Relaxed structures: WRu3Al2

The outermost plane of Al on both faces of a (110) film of WRu3Al2 was replaced by Ni, Cu or Ga. The film has 24 atoms in its cell. They relaxed, at the in-plane lattice that an earlier step gave it.

A (110) film of WRu3Al2, about 8 Å thick ({110} on the underlying cubic axes), relaxed in PBEsol:
24
Lattice="9.1129 0 0 0 4.2434 0 0 0 19.3657" pbc="T T F"
Al 3.065 2.122 6.432
Al 6.048 2.122 6.432
Ru 4.556 0 6.522
W 0 2.122 6.455
Ru 1.518 0 6.595
Ru 7.594 0 6.595
W 0 0 8.551
Al 3.141 0 8.613
Al 5.972 0 8.613
Ru 1.508 2.122 8.63
Ru 4.556 2.122 8.626
Ru 7.605 2.122 8.63
Ru 1.508 0 10.736
Ru 4.556 0 10.739
Ru 7.605 0 10.736
W 0 2.122 10.815
Al 3.141 2.122 10.752
Al 5.972 2.122 10.752
Ru 1.518 2.122 12.77
Ru 4.556 2.122 12.844
Ru 7.594 2.122 12.77
W 0 0 12.911
Al 3.065 0 12.934
Al 6.048 0 12.934

A (110) film of WRu3Al2, about 8 Å thick ({110} on the underlying cubic axes), with Ni for the outermost Al, relaxed in PBEsol:
24
Lattice="9.1129 0 0 0 4.2434 0 0 0 19.5035" pbc="T T F"
W 0 2.122 6.544
Ni 3.107 2.122 6.631
Ni 6.006 2.122 6.631
Ru 1.575 0 6.683
Ru 4.556 0 6.737
Ru 7.538 0 6.683
W 0 0 8.574
Ru 4.556 2.122 8.627
Al 3.105 0 8.728
Al 6.008 0 8.728
Ru 1.501 2.122 8.69
Ru 7.612 2.122 8.69
Ru 1.501 0 10.813
Ru 7.612 0 10.813
Al 3.105 2.122 10.776
Al 6.008 2.122 10.776
Ru 4.556 0 10.876
W 0 2.122 10.929
Ru 1.575 2.122 12.82
Ru 4.556 2.122 12.767
Ru 7.538 2.122 12.82
Ni 3.107 0 12.873
Ni 6.006 0 12.873
W 0 0 12.959

A (110) film of WRu3Al2, about 8 Å thick ({110} on the underlying cubic axes), with Cu for the outermost Al, relaxed in PBEsol:
24
Lattice="9.1129 0 0 0 4.2434 0 0 0 19.5035" pbc="T T F"
Cu 3.09 2.122 6.509
Cu 6.023 2.122 6.509
W 0 2.122 6.58
Ru 1.574 0 6.7
Ru 4.556 0 6.714
Ru 7.539 0 6.7
W 0 0 8.6
Ru 4.556 2.122 8.637
Al 3.131 0 8.739
Al 5.982 0 8.739
Ru 1.515 2.122 8.698
Ru 7.598 2.122 8.698
Ru 1.515 0 10.805
Ru 7.598 0 10.805
Al 3.131 2.122 10.765
Al 5.982 2.122 10.765
Ru 4.556 0 10.867
W 0 2.122 10.904
Ru 1.574 2.122 12.803
Ru 4.556 2.122 12.789
Ru 7.539 2.122 12.803
W 0 0 12.923
Cu 3.09 0 12.995
Cu 6.023 0 12.995

A (110) film of WRu3Al2, about 8 Å thick ({110} on the underlying cubic axes), with Ga for the outermost Al, relaxed in PBEsol:
24
Lattice="9.1129 0 0 0 4.2434 0 0 0 19.5035" pbc="T T F"
Ga 3.046 2.122 6.4
Ga 6.067 2.122 6.4
W 0 2.122 6.541
Ru 4.556 0 6.609
Ru 1.536 0 6.681
Ru 7.577 0 6.681
W 0 0 8.627
Al 3.146 0 8.707
Al 5.967 0 8.707
Ru 1.508 2.122 8.697
Ru 4.556 2.122 8.676
Ru 7.605 2.122 8.697
Ru 1.508 0 10.806
Ru 4.556 0 10.827
Ru 7.605 0 10.806
Al 3.146 2.122 10.796
Al 5.967 2.122 10.796
W 0 2.122 10.877
Ru 1.536 2.122 12.822
Ru 7.577 2.122 12.822
Ru 4.556 2.122 12.895
W 0 0 12.963
Ga 3.046 0 13.103
Ga 6.067 0 13.103
